Hg4TeO7 (F-43m)

The starting structure is that of Be4TeO7 (F-43m), with Be replaced by Hg.

How was it computed?
The geometry is from LDA (GPAW, 800 eV cutoff) under symmetry constraints. Single-point runs followed with r2SCAN (VASP). Values from the machine-learned potential SevenNet-l3i5 follow a separate relaxation.

Computing times, on virtual CPUs of a shared server
Method | k-points | One run
LDA (GPAW) | 6×6×6 | 3 min on 4 CPUs
r2SCAN (VASP) | 6×6×6 | not given
SevenNet-l3i5 | n/a | 1 s on 1 CPU
One run is the wall time to compute the 12-atom cell from scratch, at fixed geometry with those k-points, plus any analysis of its bands, orbitals and charges, which differs between methods.

A machine-learned potential finds that this structure, once disturbed, distorts and gains at least 153 meV per atom. The density of states is a broadened average over interpolated bands, and can be 20% or more from the value at the Fermi level itself.

Where are the atoms?
The crystal is cubic (F-43m). Its primitive cell in extended XYZ format, in Å:
12
Lattice="0 4.6338 4.6338 4.6338 0 4.6338 4.6338 4.6338 0" pbc="T T T"
O 6.951 6.951 6.951
O 4.634 7.333 4.634
O 1.934 4.634 4.634
O 7.333 4.634 4.634
O 4.634 1.934 4.634
O 4.634 4.634 7.333
O 4.634 4.634 1.934
Te 0 0 0
Hg 5.715 3.552 3.552
Hg 3.552 5.715 3.552
Hg 5.715 5.715 5.715
Hg 3.552 3.552 5.715

What does the calculation predict?
Property | LDA | SevenNet-l3i5 | r2SCAN
Formation energy (eV/atom) | −0.592 | −0.279 | n/a
Volume per atom (Å³) | 16.58 | 18.37 | n/a
Density of states within 0.4 eV of E_F (states/eV per atom) | 0.28 | n/a | 0.21

It has no band gap in LDA, and the states at the Fermi level are mainly O p and Hg d.

What is known of its stability?
At 0 K, SevenNet-l3i5 finds it unstable, with imaginary vibration at the zone centre (down to 49i cm⁻¹).